Relaxed structures: LaC2

In LaC2, one La atom in 8 was replaced by Y or Ba. All runs used one cell of 24 atoms, in which the atoms and the lattice relaxed.

Y substituting for La in LaC2 (I4/mmm), 1 in 8, relaxed in PBEsol (Quantum ESPRESSO):
{"group": "I4/mmm", "cell": {"a": 7.717, "c": 12.967}, "sites": [["C", "4e", 0, 0, 0.193], ["C", "4e", 0, 0, 0.2934], ["C", "8g", 0, 0.5, 0.2], ["C", "16m", 0.2433, 0.2433, 0.05], ["La", "2b", 0, 0, 0.5], ["La", "4c", 0, 0.5, 0], ["La", "8f", 0.25, 0.25, 0.25], ["Y", "2a", 0, 0, 0]]}

Ba substituting for La in LaC2 (I4/mmm), 1 in 8, relaxed in PBEsol (Quantum ESPRESSO):
{"group": "I4/mmm", "cell": {"a": 7.864, "c": 13.192}, "sites": [["Ba", "2a", 0, 0, 0], ["C", "4e", 0, 0, 0.2083], ["C", "4e", 0, 0, 0.3057], ["C", "8g", 0, 0.5, 0.2008], ["C", "16m", 0.2417, 0.2417, 0.451], ["La", "2b", 0, 0, 0.5], ["La", "4c", 0, 0.5, 0], ["La", "8f", 0.25, 0.25, 0.25]]}
